Computed properties of Ni4Cu5Sn3 (P3m1)

The starting structure is that of Cu3Sn (Fm-3m), with 4/9 of the Cu replaced by Ni in one ordered arrangement.

Method
The geometry is from PBEsol (GPAW, 650 eV cutoff) under symmetry constraints. Values from the machine-learned potential PET-OMat-S and LDA (VASP) follow a separate relaxation.

Computing times, on virtual CPUs of a shared server
Method | k-points | One run
PBEsol (GPAW) | 9×9×3 | 2.2 min on 8 CPUs
LDA (VASP) | 9×9×3 | not given
r2SCAN (VASP) | 9×9×3 | not given
PET-OMat-S | n/a | under 1 s on 1 CPU
One run is the wall time to compute the 12-atom cell from scratch, at fixed geometry with those k-points, plus any analysis of its bands, orbitals and charges, which differs between methods.

The density of states is a broadened average over interpolated bands, and can be 20% or more from the value at the Fermi level itself. The properties listed below are for a state with no moment on Ni.

Structure
Trigonal, P3m1 (No. 156), with a = 4.206 Å, c = 10.289 Å
Ni 1c (2/3, 1/3, 0.9122), 1c (2/3, 1/3, 0.4118), 1b (1/3, 2/3, 0.5860), 1a (0, 0, 0.2524)
Cu 1b (1/3, 2/3, 0.8345), 1a (0, 0, 0.7515), 1a (0, 0, 0.5003), 1c (2/3, 1/3, 0.1652), 1b (1/3, 2/3, 0.0865)
Sn 1a (0, 0, 0.0014), 1c (2/3, 1/3, 0.6598), 1b (1/3, 2/3, 0.3387)

Properties
Property | PBEsol | PET-OMat-S | LDA
Formation energy (eV/atom) | −0.111 | −0.076 | −0.110
Volume per atom (Å³) | 13.13 | 13.66 | 12.74
Bulk modulus (GPa) | n/a | 136 | n/a
Density of states within 0.4 eV of E_F (states/eV per atom) | 0.44 | n/a | 0.42

It has no band gap in PBEsol.

Stability
At 0 K, PET-OMat-S finds a vibration that is very soft or unstable.